Crystal record: NiIr (Fd-3m)

This crystal was built from Ir (Fm-3m) by replacing 50% of the Ir by Ni in an ordered pattern, then rearranging the Ni and Ir atoms into a pattern of space group Fd-3m.

We optimised the atoms and lattice with plane-wave PBE in VASP, keeping the symmetry. We then ran MS2 (VASP) and all-electron LDA (FLEUR) on the result. For comparison we relaxed it with the machine-learned potential MACE-MPA-0.

Computing times, on virtual CPUs of a shared server
Method | k-points | One run
PBE (VASP) | 9×9×9 | not given
LDA (FLEUR) | 9×9×9 | 15 min on 1 CPU
MS2 (VASP) | 9×9×9 | not given
MACE-MPA-0 | n/a | under 1 s on 1 CPU
One run is the wall time to compute the 8-atom cell from scratch, at fixed geometry with those k-points, plus any analysis of its bands, orbitals and charges, which differs between methods.

The density of states is a broadened average over interpolated bands, and can be 20% or more from the value at the Fermi level itself. Bulk NiIr (Fd-3m order) was computed with parallel spins. At its relaxed geometry under PBE, one antiparallel start ends about 25 meV per magnetic atom higher, and no other order was tried. A review of the runs doubts the density of states, as the average over energy may be far from the value at the Fermi level itself, and can even change the other way.

Property | Method and value
Formation energy (eV/atom) | PBE gives 0.033, MACE-MPA-0 gives 0.054
Spin moment per atom (μB) | PBE gives 0.47, MS2 gives 0.52, LDA gives 0.38
Volume per atom (Å³) | PBE gives 13.04, MACE-MPA-0 gives 13.01
Bulk modulus (GPa) | MACE-MPA-0 gives 290
Density of states within 0.4 eV of E_F (states/eV per atom) | PBE gives 1.43, MS2 gives 0.96, LDA gives 1.57

It has no band gap in PBE, and the states at the Fermi level are mainly Ni d and Ir d.

At 0 K, MACE-MPA-0 finds no imaginary vibration in a supercell of 64 atoms. In PBE another ordering, of space group R-3m, lies 14 meV/atom lower.

The crystal is cubic, Fd-3m (No. 227, origin choice 1), with a = 7.473 Å. Its sites are Ni 16d (0.125, 0.125, 0.625); Ir 16c (0.125, 0.125, 0.125).